Computed properties of AcLaTl2Se3S (Pm)

AcLaTl2Se3S was built from AcLaTl2Se4 (P2/m) by replacing 25% of the Se by S in an ordered pattern.

Structure relaxed by HSE06 in our DFT code. Also run on that structure: LAK (VASP). Relaxed separately: r2SCAN (our DFT code) and the machine-learned potential MACE-MPA-0.

Computing times, on virtual CPUs of a shared AMD EPYC server
Method | k-points | One run
HSE06 (our DFT code) | 2×4×2 | 93 s on 2 CPUs
r2SCAN (our DFT code) | 4×6×4 | 2.7 min on 1 CPU
LAK (VASP) | 4×6×4 | not given
MACE-MPA-0 | n/a | under 1 s on 1 CPU
One run is the wall time to compute the 8-atom cell from scratch, at fixed geometry with those k-points, plus any analysis of its bands, orbitals and charges, which differs between methods. Semilocal runs correct the energies, forces and stresses of HSE06 (our DFT code) for a coarse k-mesh, and a single run's time leaves them out.

Spin-orbit coupling is left out of the properties listed below, though the crystal holds Ac and Tl. The formation energy's elemental references include the S8 molecule. The HSE06 k-mesh is coarse, which can put its gap about 0.05 eV off.

The crystal is monoclinic (Pm). Its primitive cell in POSCAR format:
AcLaTl2Se3S
1.0
7.7156 0 0.0262
0 4.4501 0
-2.5445 0 7.6689
S Se La Tl Ac
1 3 1 2 1
Direct
0.217 0 0.688
0.7628 0 0.2822
0.2578 0.5 0.2832
0.7478 0.5 0.7218
0.0043 0.5 0.504
0.0066 0 0.9981
0.5067 0.5 0.0149
0.497 0 0.5078

La has 2 S at 2.89 and 4 Se at 3.03 to 3.09 Å; Ac has 1 S at 2.96 and 5 Se at 3.09 to 3.14 Å.

Property | Method and value
Band gap (eV) | HSE06 gives 2.46, r2SCAN gives 2.15, LAK gives 2.38
Formation energy (eV/atom) | HSE06 gives −1.626, r2SCAN gives −1.684, MACE-MPA-0 gives −1.474
Volume per atom (Å³) | HSE06 gives 32.95, r2SCAN gives 32.83, MACE-MPA-0 gives 33.52
Bulk modulus (GPa) | MACE-MPA-0 gives 28
Harmonic-mean electron mass (m_e) | r2SCAN gives 1.244, LAK gives 1.296
Harmonic-mean hole mass (m_e) | r2SCAN gives 0.38, LAK gives 0.41
Shear modulus (GPa) | MACE-MPA-0 gives 16

In HSE06 the gap is indirect.

At 0 K, HSE06 finds no imaginary vibration at the zone centre.